Relaxed structures: BaLaSe2F

In BaLaSe2F, every Se atom was replaced by S or Te. Each began in the structure of BaLaSe2F, and the atoms and the lattice relaxed within its symmetry.

BaLaSe2F (P4/nmm), unstable to distortion according to a learned potential, relaxed in PBEsol (VASP):
{"group": "P4/nmm", "origin": 2, "cell": {"a": 4.301, "c": 14.838}, "sites": [["Ba", "2c", 0.25, 0.25, 0.8991], ["F", "2a", 0.25, 0.75, 0], ["La", "2c", 0.25, 0.25, 0.3788], ["Se", "2c", 0.25, 0.25, 0.1963], ["Se", "2c", 0.25, 0.25, 0.5932]]}

BaLaSe2F (P4/nmm), unstable to distortion according to a learned potential, relaxed in r2SCAN (VASP):
{"group": "P4/nmm", "origin": 2, "cell": {"a": 4.36, "c": 15.007}, "sites": [["Ba", "2c", 0.25, 0.25, 0.8998], ["F", "2a", 0.25, 0.75, 0], ["La", "2c", 0.25, 0.25, 0.378], ["Se", "2c", 0.25, 0.25, 0.1966], ["Se", "2c", 0.25, 0.25, 0.5931]]}

BaLaS2F (P4/nmm), relaxed in HSE06 (VASP):
{"group": "P4/nmm", "origin": 2, "cell": {"a": 4.213, "c": 14.676}, "sites": [["Ba", "2c", 0.25, 0.25, 0.8928], ["F", "2a", 0.25, 0.75, 0], ["La", "2c", 0.25, 0.25, 0.3794], ["S", "2c", 0.25, 0.25, 0.203], ["S", "2c", 0.25, 0.25, 0.591]]}

BaLaS2F (P4/nmm), relaxed in PBEsol (VASP):
{"group": "P4/nmm", "origin": 2, "cell": {"a": 4.169, "c": 14.433}, "sites": [["Ba", "2c", 0.25, 0.25, 0.8921], ["F", "2a", 0.25, 0.75, 0], ["La", "2c", 0.25, 0.25, 0.38], ["S", "2c", 0.25, 0.25, 0.2012], ["S", "2c", 0.25, 0.25, 0.5922]]}

BaLaTe2F (P4/nmm), unstable to distortion according to a learned potential, relaxed in PBEsol (VASP):
{"group": "P4/nmm", "origin": 2, "cell": {"a": 4.526, "c": 15.602}, "sites": [["Ba", "2c", 0.25, 0.25, 0.9117], ["F", "2a", 0.25, 0.75, 0], ["La", "2c", 0.25, 0.25, 0.3782], ["Te", "2c", 0.25, 0.25, 0.1896], ["Te", "2c", 0.25, 0.25, 0.5943]]}

BaLaTe2F (P4/nmm), unstable to distortion according to a learned potential, relaxed in r2SCAN (VASP):
{"group": "P4/nmm", "origin": 2, "cell": {"a": 4.604, "c": 15.796}, "sites": [["Ba", "2c", 0.25, 0.25, 0.9128], ["F", "2a", 0.25, 0.75, 0], ["La", "2c", 0.25, 0.25, 0.3757], ["Te", "2c", 0.25, 0.25, 0.1888], ["Te", "2c", 0.25, 0.25, 0.5939]]}

BaLaS2F (P4/nmm), held on the lattice of BaLaSe2F, relaxed in HSE06 (VASP):
{"group": "P4/nmm", "origin": 2, "cell": {"a": 4.344, "c": 15.104}, "sites": [["Ba", "2c", 0.25, 0.25, 0.8951], ["F", "2a", 0.25, 0.75, 0], ["La", "2c", 0.25, 0.25, 0.38], ["S", "2c", 0.25, 0.25, 0.2063], ["S", "2c", 0.25, 0.25, 0.589]]}

BaLaS2F (P4/nmm), held on the lattice of BaLaSe2F, relaxed in PBEsol (VASP):
{"group": "P4/nmm", "origin": 2, "cell": {"a": 4.301, "c": 14.838}, "sites": [["Ba", "2c", 0.25, 0.25, 0.8948], ["F", "2a", 0.25, 0.75, 0], ["La", "2c", 0.25, 0.25, 0.3806], ["S", "2c", 0.25, 0.25, 0.2042], ["S", "2c", 0.25, 0.25, 0.5899]]}

BaLaS2F (P4/nmm), held on the lattice of BaLaSe2F, relaxed in r2SCAN (VASP):
{"group": "P4/nmm", "origin": 2, "cell": {"a": 4.36, "c": 15.007}, "sites": [["Ba", "2c", 0.25, 0.25, 0.8954], ["F", "2a", 0.25, 0.75, 0], ["La", "2c", 0.25, 0.25, 0.3799], ["S", "2c", 0.25, 0.25, 0.2046], ["S", "2c", 0.25, 0.25, 0.5901]]}
